Relaxed structures: Co2MoSi3

In Co2MoSi3, one Si atom in 12 (site 1 of 3) was replaced by Al, Ge or Sb. All runs used one cell of 24 atoms, in which the atoms and the lattice relaxed.

Co2MoSi3 (R3m), relaxed in r2SCAN+rVV10:
{"group": "R3m", "cell": {"a": 3.805, "c": 18.962}, "sites": [["Co", "3a", 0, 0, 0.4995], ["Co", "3a", 0, 0, 0], ["Mo", "3a", 0, 0, 0.1251], ["Si", "3a", 0, 0, 0.372], ["Si", "3a", 0, 0, 0.6246], ["Si", "3a", 0, 0, 0.8789]]}

Al substituting for Si (site 1 of 3) in Co2MoSi3 (R3m), 1 in 12, relaxed in r2SCAN:
{"group": "R3m", "cell": {"a": 7.638, "c": 19.087}, "sites": [["Al", "3a", 0, 0, 0.1301], ["Co", "3a", 0, 0, 0.0002], ["Co", "3a", 0, 0, 0.4996], ["Co", "9b", 0.0007, 0.5004, 0.0001], ["Co", "9b", 0.0078, 0.5039, 0.5005], ["Mo", "3a", 0, 0, 0.3742], ["Mo", "9b", 0.0012, 0.5006, 0.3744], ["Si", "3a", 0, 0, 0.6208], ["Si", "3a", 0, 0, 0.8773], ["Si", "9b", 0.0002, 0.5001, 0.8749], ["Si", "9b", 0.0014, 0.5007, 0.6213], ["Si", "9b", 0.1668, 0.3335, 0.4613]]}

Al substituting for Si (site 1 of 3) in Co2MoSi3 (R3m), 1 in 12, relaxed in PBEsol:
{"group": "R3m", "cell": {"a": 7.623, "c": 19.046}, "sites": [["Al", "3a", 0, 0, 0.8706], ["Co", "3a", 0, 0, 0.5003], ["Co", "3a", 0, 0, 0.9996], ["Co", "9b", 0.167, 0.334, 0.3332], ["Co", "9b", 0.1706, 0.3411, 0.8327], ["Mo", "3a", 0, 0, 0.6257], ["Mo", "9b", 0.1673, 0.3347, 0.9589], ["Si", "3a", 0, 0, 0.1228], ["Si", "3a", 0, 0, 0.3788], ["Si", "9b", 0.0001, 0.5001, 0.8726], ["Si", "9b", 0.1668, 0.3336, 0.4585], ["Si", "9b", 0.1674, 0.3347, 0.7115]]}

Al substituting for Si (site 1 of 3) in Co2MoSi3 (R3m), 1 in 12, relaxed in r2SCAN+rVV10:
{"group": "R3m", "cell": {"a": 7.624, "c": 19.052}, "sites": [["Al", "3a", 0, 0, 0.13], ["Co", "3a", 0, 0, 0.0002], ["Co", "3a", 0, 0, 0.4996], ["Co", "9b", 0.0007, 0.5004, 0.0001], ["Co", "9b", 0.0077, 0.5038, 0.5005], ["Mo", "3a", 0, 0, 0.3743], ["Mo", "9b", 0.0011, 0.5006, 0.3744], ["Si", "3a", 0, 0, 0.6208], ["Si", "3a", 0, 0, 0.8773], ["Si", "9b", 0.0002, 0.5001, 0.8749], ["Si", "9b", 0.0014, 0.5007, 0.6213], ["Si", "9b", 0.1668, 0.3335, 0.4614]]}

Ge substituting for Si (site 1 of 3) in Co2MoSi3 (R3m), 1 in 12, relaxed in r2SCAN:
{"group": "R3m", "cell": {"a": 7.637, "c": 19.059}, "sites": [["Co", "3a", 0, 0, 0.4999], ["Co", "3a", 0, 0, 0.9985], ["Co", "9b", 0.0034, 0.5017, 0.5006], ["Co", "9b", 0.1669, 0.3338, 0.334], ["Ge", "3a", 0, 0, 0.1264], ["Mo", "3a", 0, 0, 0.3749], ["Mo", "9b", 0.0014, 0.5007, 0.3746], ["Si", "3a", 0, 0, 0.6211], ["Si", "3a", 0, 0, 0.8753], ["Si", "9b", 0.0003, 0.5002, 0.6212], ["Si", "9b", 0.1668, 0.3336, 0.4613], ["Si", "9b", 0.1678, 0.3357, 0.2096]]}

Ge substituting for Si (site 1 of 3) in Co2MoSi3 (R3m), 1 in 12, relaxed in PBEsol:
{"group": "R3m", "cell": {"a": 7.622, "c": 19.021}, "sites": [["Co", "3a", 0, 0, 0.5], ["Co", "3a", 0, 0, 0.9986], ["Co", "9b", 0.0033, 0.5017, 0.5006], ["Co", "9b", 0.1668, 0.3337, 0.334], ["Ge", "3a", 0, 0, 0.126], ["Mo", "3a", 0, 0, 0.3749], ["Mo", "9b", 0.0013, 0.5007, 0.3746], ["Si", "3a", 0, 0, 0.6216], ["Si", "3a", 0, 0, 0.8753], ["Si", "9b", 0.0002, 0.5001, 0.6217], ["Si", "9b", 0.1668, 0.3336, 0.4607], ["Si", "9b", 0.1678, 0.3356, 0.2095]]}

Ge substituting for Si (site 1 of 3) in Co2MoSi3 (R3m), 1 in 12, relaxed in r2SCAN+rVV10:
{"group": "R3m", "cell": {"a": 7.622, "c": 19.024}, "sites": [["Co", "3a", 0, 0, 0.0001], ["Co", "3a", 0, 0, 0.5014], ["Co", "9b", 0.0004, 0.5002, 0.4994], ["Co", "9b", 0.1683, 0.3366, 0.3328], ["Ge", "3a", 0, 0, 0.3736], ["Mo", "3a", 0, 0, 0.1251], ["Mo", "9b", 0.1674, 0.3347, 0.4587], ["Si", "3a", 0, 0, 0.6247], ["Si", "3a", 0, 0, 0.8789], ["Si", "9b", 0.0003, 0.5001, 0.372], ["Si", "9b", 0.0023, 0.5011, 0.6237], ["Si", "9b", 0.1668, 0.3336, 0.2122]]}

Sb substituting for Si (site 1 of 3) in Co2MoSi3 (R3m), 1 in 12, relaxed in r2SCAN:
{"group": "R3m", "cell": {"a": 7.688, "c": 19.229}, "sites": [["Co", "3a", 0, 0, 0.0038], ["Co", "3a", 0, 0, 0.5003], ["Co", "9b", 0.0012, 0.5006, 0.0002], ["Co", "9b", 0.1714, 0.3429, 0.8313], ["Mo", "3a", 0, 0, 0.6255], ["Mo", "9b", 0.1702, 0.3403, 0.9603], ["Sb", "3a", 0, 0, 0.8741], ["Si", "3a", 0, 0, 0.1241], ["Si", "3a", 0, 0, 0.3791], ["Si", "9b", 0.0009, 0.5004, 0.8728], ["Si", "9b", 0.01, 0.505, 0.1218], ["Si", "9b", 0.1674, 0.3348, 0.7113]]}

Sb substituting for Si (site 1 of 3) in Co2MoSi3 (R3m), 1 in 12, relaxed in PBEsol:
{"group": "R3m", "cell": {"a": 7.672, "c": 19.192}, "sites": [["Co", "3a", 0, 0, 0.4997], ["Co", "3a", 0, 0, 0.9962], ["Co", "9b", 0.0095, 0.5047, 0.502], ["Co", "9b", 0.1672, 0.3344, 0.3332], ["Mo", "3a", 0, 0, 0.3745], ["Mo", "9b", 0.0066, 0.5033, 0.3732], ["Sb", "3a", 0, 0, 0.1256], ["Si", "3a", 0, 0, 0.6215], ["Si", "3a", 0, 0, 0.8758], ["Si", "9b", 0.0011, 0.5006, 0.6225], ["Si", "9b", 0.1671, 0.3341, 0.4599], ["Si", "9b", 0.1716, 0.3432, 0.2114]]}

Sb substituting for Si (site 1 of 3) in Co2MoSi3 (R3m), 1 in 12, relaxed in r2SCAN+rVV10:
{"group": "R3m", "cell": {"a": 7.673, "c": 19.193}, "sites": [["Co", "3a", 0, 0, 0.4997], ["Co", "3a", 0, 0, 0.9963], ["Co", "9b", 0.0094, 0.5047, 0.502], ["Co", "9b", 0.1672, 0.3344, 0.3331], ["Mo", "3a", 0, 0, 0.3745], ["Mo", "9b", 0.007, 0.5035, 0.3731], ["Sb", "3a", 0, 0, 0.1259], ["Si", "3a", 0, 0, 0.6209], ["Si", "3a", 0, 0, 0.8759], ["Si", "9b", 0.0014, 0.5007, 0.622], ["Si", "9b", 0.1671, 0.3342, 0.4606], ["Si", "9b", 0.1716, 0.3432, 0.2115]]}
